Relaxed structures: Ba4ScBi3O12

In Ba4ScBi3O12, one Bi atom in 6 was replaced by Fe, In or Pb. All runs used one cell of 40 atoms, in which the atoms and the lattice relaxed.

Ba4ScBi3O12 (Im-3m), relaxed in r2SCAN:
{"group": "Im-3m", "cell": {"a": 8.571}, "sites": [["Ba", "8c", 0.25, 0.25, 0.25], ["Bi", "6b", 0, 0, 0.5], ["O", "12d", 0, 0.25, 0.5], ["O", "12e", 0, 0, 0.2476], ["Sc", "2a", 0, 0, 0]]}

Ba4ScBi3O12 (Im-3m), relaxed in PBEsol:
{"group": "Im-3m", "cell": {"a": 8.537}, "sites": [["Ba", "8c", 0.25, 0.25, 0.25], ["Bi", "6b", 0, 0, 0.5], ["O", "12d", 0, 0.25, 0.5], ["O", "12e", 0, 0, 0.2468], ["Sc", "2a", 0, 0, 0]]}

Ba4ScBi3O12 (Im-3m), relaxed in HSE06:
{"group": "Im-3m", "cell": {"a": 8.545}, "sites": [["Ba", "8c", 0.25, 0.25, 0.25], ["Bi", "6b", 0, 0, 0.5], ["O", "12d", 0, 0.25, 0.5], ["O", "12e", 0, 0, 0.2485], ["Sc", "2a", 0, 0, 0]]}

Fe substituting for Bi in Ba4ScBi3O12 (Im-3m), 1 in 6, spin-polarized, relaxed in r2SCAN:
{"group": "P4/mmm", "cell": {"a": 8.45, "c": 8.476}, "sites": [["Ba", "8r", 0.2423, 0.2423, 0.257], ["Bi", "1c", 0.5, 0.5, 0], ["Bi", "2e", 0, 0.5, 0.5], ["Bi", "2f", 0, 0.5, 0], ["Fe", "1b", 0, 0, 0.5], ["O", "2g", 0, 0, 0.262], ["O", "2h", 0.5, 0.5, 0.2541], ["O", "4i", 0, 0.5, 0.251], ["O", "4l", 0, 0.2477, 0], ["O", "4m", 0, 0.2467, 0.5], ["O", "4n", 0.2471, 0.5, 0], ["O", "4o", 0.2492, 0.5, 0.5], ["Sc", "1a", 0, 0, 0], ["Sc", "1d", 0.5, 0.5, 0.5]]}

Fe substituting for Bi in Ba4ScBi3O12 (Im-3m), 1 in 6, spin-polarized, relaxed in PBEsol:
{"group": "P4/mmm", "cell": {"a": 8.425, "c": 8.439}, "sites": [["Ba", "8r", 0.2437, 0.2437, 0.2593], ["Bi", "1c", 0.5, 0.5, 0], ["Bi", "2e", 0, 0.5, 0.5], ["Bi", "2f", 0, 0.5, 0], ["Fe", "1b", 0, 0, 0.5], ["O", "2g", 0, 0, 0.275], ["O", "2h", 0.5, 0.5, 0.2505], ["O", "4i", 0, 0.5, 0.2487], ["O", "4l", 0, 0.2437, 0], ["O", "4m", 0, 0.2381, 0.5], ["O", "4n", 0.2504, 0.5, 0], ["O", "4o", 0.2541, 0.5, 0.5], ["Sc", "1a", 0, 0, 0], ["Sc", "1d", 0.5, 0.5, 0.5]]}

Fe substituting for Bi in Ba4ScBi3O12 (Im-3m), 1 in 6, spin-polarized, relaxed in HSE06:
{"group": "P4/mmm", "cell": {"a": 8.428, "c": 8.462}, "sites": [["Ba", "8r", 0.2431, 0.2431, 0.2567], ["Bi", "1c", 0.5, 0.5, 0], ["Bi", "2e", 0, 0.5, 0.5], ["Bi", "2f", 0, 0.5, 0], ["Fe", "1b", 0, 0, 0.5], ["O", "2g", 0, 0, 0.2623], ["O", "2h", 0.5, 0.5, 0.2625], ["O", "4i", 0, 0.5, 0.2519], ["O", "4l", 0, 0.2499, 0], ["O", "4m", 0, 0.2507, 0.5], ["O", "4n", 0.2389, 0.5, 0], ["O", "4o", 0.2436, 0.5, 0.5], ["Sc", "1a", 0, 0, 0], ["Sc", "1d", 0.5, 0.5, 0.5]]}

In substituting for Bi in Ba4ScBi3O12 (Im-3m), 1 in 6, relaxed in r2SCAN:
{"group": "P4/mmm", "cell": {"a": 8.502, "c": 8.52}, "sites": [["Ba", "8r", 0.2456, 0.2456, 0.2536], ["Bi", "1c", 0.5, 0.5, 0], ["Bi", "2e", 0, 0.5, 0.5], ["Bi", "2f", 0, 0.5, 0], ["In", "1b", 0, 0, 0.5], ["O", "2g", 0, 0, 0.2492], ["O", "2h", 0.5, 0.5, 0.2597], ["O", "4i", 0, 0.5, 0.2518], ["O", "4l", 0, 0.2505, 0], ["O", "4m", 0, 0.2554, 0.5], ["O", "4n", 0.2426, 0.5, 0], ["O", "4o", 0.2462, 0.5, 0.5], ["Sc", "1a", 0, 0, 0], ["Sc", "1d", 0.5, 0.5, 0.5]]}

In substituting for Bi in Ba4ScBi3O12 (Im-3m), 1 in 6, relaxed in PBEsol:
{"group": "P4/mmm", "cell": {"a": 8.469, "c": 8.483}, "sites": [["Ba", "8r", 0.2448, 0.2448, 0.2537], ["Bi", "1c", 0.5, 0.5, 0], ["Bi", "2e", 0, 0.5, 0.5], ["Bi", "2f", 0, 0.5, 0], ["In", "1b", 0, 0, 0.5], ["O", "2g", 0, 0, 0.2488], ["O", "2h", 0.5, 0.5, 0.2579], ["O", "4i", 0, 0.5, 0.2521], ["O", "4l", 0, 0.2486, 0], ["O", "4m", 0, 0.2544, 0.5], ["O", "4n", 0.2456, 0.5, 0], ["O", "4o", 0.2483, 0.5, 0.5], ["Sc", "1a", 0, 0, 0], ["Sc", "1d", 0.5, 0.5, 0.5]]}

In substituting for Bi in Ba4ScBi3O12 (Im-3m), 1 in 6, relaxed in HSE06:
{"group": "P4/mmm", "cell": {"a": 8.478, "c": 8.496}, "sites": [["Ba", "8r", 0.2458, 0.2458, 0.2538], ["Bi", "1c", 0.5, 0.5, 0], ["Bi", "2e", 0, 0.5, 0.5], ["Bi", "2f", 0, 0.5, 0], ["In", "1b", 0, 0, 0.5], ["O", "2g", 0, 0, 0.2491], ["O", "2h", 0.5, 0.5, 0.2625], ["O", "4i", 0, 0.5, 0.2516], ["O", "4l", 0, 0.2523, 0], ["O", "4m", 0, 0.2569, 0.5], ["O", "4n", 0.2389, 0.5, 0], ["O", "4o", 0.2437, 0.5, 0.5], ["Sc", "1a", 0, 0, 0], ["Sc", "1d", 0.5, 0.5, 0.5]]}

Pb substituting for Bi in Ba4ScBi3O12 (Im-3m), 1 in 6, relaxed in r2SCAN:
{"group": "P4/mmm", "cell": {"a": 8.562, "c": 8.535}, "sites": [["Ba", "8r", 0.2479, 0.2479, 0.2502], ["Bi", "1c", 0.5, 0.5, 0], ["Bi", "2e", 0, 0.5, 0.5], ["Bi", "2f", 0, 0.5, 0], ["O", "2g", 0, 0, 0.252], ["O", "2h", 0.5, 0.5, 0.2528], ["O", "4i", 0, 0.5, 0.2555], ["O", "4l", 0, 0.2447, 0], ["O", "4m", 0, 0.2536, 0.5], ["O", "4n", 0.2532, 0.5, 0], ["O", "4o", 0.2494, 0.5, 0.5], ["Pb", "1b", 0, 0, 0.5], ["Sc", "1a", 0, 0, 0], ["Sc", "1d", 0.5, 0.5, 0.5]]}

Pb substituting for Bi in Ba4ScBi3O12 (Im-3m), 1 in 6, relaxed in PBEsol:
{"group": "P4/mmm", "cell": {"a": 8.527, "c": 8.504}, "sites": [["Ba", "8r", 0.2478, 0.2478, 0.2504], ["Bi", "1c", 0.5, 0.5, 0], ["Bi", "2e", 0, 0.5, 0.5], ["Bi", "2f", 0, 0.5, 0], ["O", "2g", 0, 0, 0.2498], ["O", "2h", 0.5, 0.5, 0.2535], ["O", "4i", 0, 0.5, 0.2542], ["O", "4l", 0, 0.2447, 0], ["O", "4m", 0, 0.2529, 0.5], ["O", "4n", 0.2522, 0.5, 0], ["O", "4o", 0.2508, 0.5, 0.5], ["Pb", "1b", 0, 0, 0.5], ["Sc", "1a", 0, 0, 0], ["Sc", "1d", 0.5, 0.5, 0.5]]}

Pb substituting for Bi in Ba4ScBi3O12 (Im-3m), 1 in 6, relaxed in HSE06:
{"group": "P4/mmm", "cell": {"a": 8.538, "c": 8.511}, "sites": [["Ba", "8r", 0.2475, 0.2475, 0.25], ["Bi", "1c", 0.5, 0.5, 0], ["Bi", "2e", 0, 0.5, 0.5], ["Bi", "2f", 0, 0.5, 0], ["O", "2g", 0, 0, 0.2542], ["O", "2h", 0.5, 0.5, 0.2517], ["O", "4i", 0, 0.5, 0.2571], ["O", "4l", 0, 0.2444, 0], ["O", "4m", 0, 0.2542, 0.5], ["O", "4n", 0.2547, 0.5, 0], ["O", "4o", 0.2482, 0.5, 0.5], ["Pb", "1b", 0, 0, 0.5], ["Sc", "1a", 0, 0, 0], ["Sc", "1d", 0.5, 0.5, 0.5]]}
